Relaxed structures: NaLiGaH2

The outermost plane of Na on both faces of a (110) film of NaLiGaH2 was replaced by K, Rb or Ag. The film has 20 atoms in its cell. They relaxed, at the in-plane lattice that an earlier step gave it.

A (110) film of NaLiGaH2, about 8 Å thick (on the ordered crystal's own axes), relaxed in PBE (GPAW):
20
Lattice="4.2601 0 0 -2.1301 7.1762 0 0 0 19.3902" pbc="T T F"
H 2.13 3.144 6.148
Na 0 2.28 6.177
Li 2.13 4.821 6.756
H 0 5.105 6.914
Ga 0 6.926 7.136
Na 2.13 2.277 8.529
H 0 2.664 8.53
Li 0 4.48 8.703
H 2.13 4.703 8.786
Ga 2.13 6.656 8.838
H 0 4.703 10.605
Ga 0 6.656 10.552
Li 2.13 4.48 10.687
Na 0 2.277 10.861
H 2.13 2.664 10.86
Ga 2.13 6.926 12.254
H 2.13 5.105 12.476
Li 0 4.821 12.634
Na 2.13 2.28 13.213
H 0 3.144 13.242

A (110) film of NaLiGaH2, about 8 Å thick (on the ordered crystal's own axes), with K for the outermost Na, relaxed in PBE (GPAW):
20
Lattice="4.2601 0 0 -2.1301 7.1762 0 0 0 20.0559" pbc="T T F"
K 0 2.062 6.051
H 2.13 3.337 6.333
Li 2.13 4.896 7.094
H 0 5.118 7.308
Ga 0 6.9 7.513
Na 2.13 2.304 8.804
H 0 2.637 8.892
Li 0 4.441 9.045
H 2.13 4.715 9.125
Ga 2.13 6.647 9.193
H 0 4.715 10.931
Ga 0 6.647 10.863
Li 2.13 4.441 11.011
H 2.13 2.637 11.164
Na 0 2.304 11.252
Ga 2.13 6.9 12.543
H 2.13 5.118 12.748
Li 0 4.896 12.962
H 0 3.337 13.723
K 2.13 2.062 14.005

A (110) film of NaLiGaH2, about 8 Å thick (on the ordered crystal's own axes), with Rb for the outermost Na, relaxed in PBE (GPAW):
20
Lattice="4.2601 0 0 -2.1301 7.1762 0 0 0 20.0559" pbc="T T F"
Rb 0 2.006 5.762
H 2.13 3.359 6.421
Li 2.13 4.935 7.101
H 0 5.126 7.307
Ga 0 6.899 7.516
Na 2.13 2.32 8.751
H 0 2.622 8.918
Li 0 4.416 9.035
H 2.13 4.737 9.139
Ga 2.13 6.636 9.196
H 0 4.737 10.917
Ga 0 6.636 10.86
Li 2.13 4.416 11.021
H 2.13 2.622 11.138
Na 0 2.32 11.305
Ga 2.13 6.899 12.54
H 2.13 5.126 12.749
Li 0 4.935 12.955
H 0 3.359 13.635
Rb 2.13 2.006 14.294

A (110) film of NaLiGaH2, about 8 Å thick (on the ordered crystal's own axes), with Ag for the outermost Na, relaxed in PBE (GPAW):
20
Lattice="4.2601 0 0 -2.1301 7.1762 0 0 0 20.0559" pbc="T T F"
H 2.13 2.974 6.518
Ag 0 2.977 6.869
Li 2.13 4.784 7.026
H 0 4.92 7.107
Ga 0 6.892 7.357
H 0 2.634 8.764
Na 2.13 2.138 8.86
Li 0 4.51 9.057
H 2.13 4.628 9.113
Ga 2.13 6.599 9.125
H 0 4.628 10.943
Ga 0 6.599 10.931
Li 2.13 4.51 10.999
Na 0 2.138 11.196
H 2.13 2.634 11.292
Ga 2.13 6.892 12.699
H 2.13 4.92 12.949
Li 0 4.784 13.03
Ag 2.13 2.977 13.187
H 0 2.974 13.538
